Relaxed structures: PtAgCu3

One point defect at a time was put into PtAgCu3: Pt-on-Cu antisite (next to 9 Cu and 4 Pt); Ag-on-Pt antisite; H interstitial. The perfect cell has 25 atoms. Its lattice was held, and the atoms relaxed.

PtAgCu3 (I4mm), relaxed in r2SCAN:
{"group": "I4mm", "cell": {"a": 2.793, "c": 17.15}, "sites": [["Ag", "2a", 0, 0, 0.5919], ["Cu", "2a", 0, 0, 0.3983], ["Cu", "2a", 0, 0, 0.8119], ["Cu", "2a", 0, 0, 0.9845], ["Pt", "2a", 0, 0, 0.2133]]}

PtAgCu3 (I4mm), relaxed in PBEsol:
{"group": "I4mm", "cell": {"a": 2.765, "c": 17.185}, "sites": [["Ag", "2a", 0, 0, 0.5923], ["Cu", "2a", 0, 0, 0.3985], ["Cu", "2a", 0, 0, 0.8112], ["Cu", "2a", 0, 0, 0.9858], ["Pt", "2a", 0, 0, 0.2122]]}

A neutral Pt-on-Cu antisite (next to 9 Cu and 4 Pt) in PtAgCu3 (I4mm), 25-atom cell, relaxed in r2SCAN:
{"group": "I4", "cell": {"a": 6.244, "c": 17.15}, "sites": [["Ag", "2a", 0, 0, 0.1925], ["Ag", "8c", 0.0978, 0.7011, 0.6903], ["Cu", "2a", 0, 0, 0.5817], ["Cu", "2a", 0, 0, 0.9972], ["Cu", "8c", 0.1018, 0.6853, 0.5016], ["Cu", "8c", 0.1032, 0.7059, 0.0862], ["Cu", "8c", 0.107, 0.6993, 0.9112], ["Pt", "2a", 0, 0, 0.4176], ["Pt", "2a", 0, 0, 0.8132], ["Pt", "8c", 0.1008, 0.6957, 0.31]]}

A neutral Pt-on-Cu antisite (next to 9 Cu and 4 Pt) in PtAgCu3 (I4mm), 25-atom cell, relaxed in PBEsol:
{"group": "I4", "cell": {"a": 6.182, "c": 17.185}, "sites": [["Ag", "2a", 0, 0, 0.1926], ["Ag", "8c", 0.0981, 0.7011, 0.6908], ["Cu", "2a", 0, 0, 0.5828], ["Cu", "2a", 0, 0, 0.9977], ["Cu", "8c", 0.1021, 0.686, 0.5016], ["Cu", "8c", 0.1029, 0.7051, 0.0873], ["Cu", "8c", 0.1064, 0.6995, 0.9106], ["Pt", "2a", 0, 0, 0.4165], ["Pt", "2a", 0, 0, 0.812], ["Pt", "8c", 0.1007, 0.6962, 0.3092]]}

A neutral Ag-on-Pt antisite in PtAgCu3 (I4mm), 25-atom cell, relaxed in r2SCAN:
{"group": "I4", "cell": {"a": 6.244, "c": 17.15}, "sites": [["Ag", "2a", 0, 0, 0.01], ["Ag", "2a", 0, 0, 0.3917], ["Ag", "8c", 0.1011, 0.6987, 0.8912], ["Cu", "2a", 0, 0, 0.1984], ["Cu", "2a", 0, 0, 0.6129], ["Cu", "2a", 0, 0, 0.7849], ["Cu", "8c", 0.1005, 0.7005, 0.2844], ["Cu", "8c", 0.1005, 0.6998, 0.6988], ["Cu", "8c", 0.1009, 0.6997, 0.1125], ["Pt", "8c", 0.0958, 0.6992, 0.5137]]}

A neutral Ag-on-Pt antisite in PtAgCu3 (I4mm), 25-atom cell, relaxed in PBEsol:
{"group": "I4", "cell": {"a": 6.182, "c": 17.185}, "sites": [["Ag", "2a", 0, 0, 0.0096], ["Ag", "2a", 0, 0, 0.392], ["Ag", "8c", 0.101, 0.6989, 0.8917], ["Cu", "2a", 0, 0, 0.1985], ["Cu", "2a", 0, 0, 0.6121], ["Cu", "2a", 0, 0, 0.7861], ["Cu", "8c", 0.1004, 0.7004, 0.2856], ["Cu", "8c", 0.1006, 0.7, 0.6989], ["Cu", "8c", 0.1008, 0.6993, 0.1118], ["Pt", "8c", 0.0964, 0.6994, 0.5125]]}

A neutral H interstitial in PtAgCu3 (I4mm), 25-atom cell, relaxed in r2SCAN:
26
Lattice="-5.5852 2.7926 0 2.7926 5.5852 0 -4.1889 -1.3963 -8.575" pbc="T T T"
Cu -6.978 1.433 -8.324
Cu -4.189 1.45 -8.315
Cu -1.414 4.228 -8.327
Cu -6.985 4.259 -8.324
Cu -4.171 4.257 -8.327
Cu -2.801 0.046 -6.887
Cu -5.577 2.854 -6.887
Cu -5.585 5.639 -6.855
Cu -5.59 0.046 -6.849
Cu -2.787 2.854 -6.849
Cu -4.189 1.45 -5.43
Cu -6.998 1.481 -5.41
Cu -6.964 4.212 -5.41
Cu -4.193 4.244 -5.38
Cu -1.392 4.241 -5.38
Pt -2.79 0.043 -3.694
Pt -2.793 2.756 -3.728
Pt -5.588 2.857 -3.694
Pt -5.585 5.639 -3.691
Pt -2.792 5.729 -3.728
H -2.793 4.243 -2.927
Ag -4.189 1.45 -1.592
Ag -1.408 1.447 -1.603
Ag 1.408 4.246 -1.603
Ag -4.241 4.244 -1.529
Ag -1.345 4.241 -1.529

A neutral H interstitial in PtAgCu3 (I4mm), 25-atom cell, relaxed in PBEsol:
26
Lattice="-5.5298 2.7649 0 2.7649 5.5298 0 -4.1473 -1.3824 -8.5925" pbc="T T T"
Cu -6.909 1.419 -8.364
Cu -4.147 1.436 -8.351
Cu -6.915 4.217 -8.364
Cu -4.129 4.215 -8.366
Cu -1.4 4.186 -8.366
Cu -5.535 0.045 -6.867
Cu -2.772 0.045 -6.905
Cu -5.523 2.826 -6.905
Cu -2.76 2.826 -6.867
Cu -5.53 5.583 -6.875
Cu -4.147 1.436 -5.43
Cu -6.929 1.465 -5.411
Cu -6.895 4.171 -5.411
Cu -4.152 4.202 -5.382
Cu -1.377 4.199 -5.382
Pt -2.762 0.039 -3.683
Pt -2.766 2.733 -3.724
Pt -5.533 2.832 -3.683
Pt -5.53 5.583 -3.681
Pt -2.764 5.668 -3.724
H -2.765 4.2 -2.871
Ag -4.147 1.436 -1.61
Ag -1.396 1.433 -1.616
Ag 1.396 4.203 -1.616
Ag -4.199 4.202 -1.543
Ag -1.33 4.199 -1.543
